Relaxed structures: CdMg4O5

In CdMg4O5, every Cd atom was replaced by Ge, Sn or Hg. Each began in the structure of CdMg4O5, and the atoms and the lattice relaxed within its symmetry.

GeMg4O5 (I4/mmm), unstable to distortion according to a learned potential, relaxed in PBEsol (VASP):
{"group": "I4/mmm", "cell": {"a": 3.07, "c": 21.77}, "sites": [["Ge", "2a", 0, 0, 0], ["Mg", "4e", 0, 0, 0.2029], ["Mg", "4e", 0, 0, 0.3941], ["O", "2b", 0, 0, 0.5], ["O", "4e", 0, 0, 0.1081], ["O", "4e", 0, 0, 0.2978]]}

SnMg4O5 (I4/mmm), unstable to distortion according to a learned potential, relaxed in PBEsol (VASP):
{"group": "I4/mmm", "cell": {"a": 3.167, "c": 22.31}, "sites": [["Mg", "4e", 0, 0, 0.2047], ["Mg", "4e", 0, 0, 0.3879], ["O", "2b", 0, 0, 0.5], ["O", "4e", 0, 0, 0.1133], ["O", "4e", 0, 0, 0.296], ["Sn", "2a", 0, 0, 0]]}

HgMg4O5 (I4/mmm), unstable to distortion according to a learned potential, relaxed in PBEsol (VASP):
{"group": "I4/mmm", "cell": {"a": 3.105, "c": 22.334}, "sites": [["Hg", "2a", 0, 0, 0], ["Mg", "4e", 0, 0, 0.2043], ["Mg", "4e", 0, 0, 0.3893], ["O", "2b", 0, 0, 0.5], ["O", "4e", 0, 0, 0.1125], ["O", "4e", 0, 0, 0.2963]]}

GeMg4O5 (I4/mmm), held on the lattice of CdMg4O5, relaxed in r2SCAN (VASP):
{"group": "I4/mmm", "cell": {"a": 3.08, "c": 21.676}, "sites": [["Ge", "2a", 0, 0, 0], ["Mg", "4e", 0, 0, 0.203], ["Mg", "4e", 0, 0, 0.3937], ["O", "2b", 0, 0, 0.5], ["O", "4e", 0, 0, 0.1086], ["O", "4e", 0, 0, 0.2977]]}

GeMg4O5 (I4/mmm), held on the lattice of CdMg4O5, relaxed in PBEsol (VASP):
{"group": "I4/mmm", "cell": {"a": 3.084, "c": 21.702}, "sites": [["Ge", "2a", 0, 0, 0], ["Mg", "4e", 0, 0, 0.2028], ["Mg", "4e", 0, 0, 0.3943], ["O", "2b", 0, 0, 0.5], ["O", "4e", 0, 0, 0.108], ["O", "4e", 0, 0, 0.2979]]}
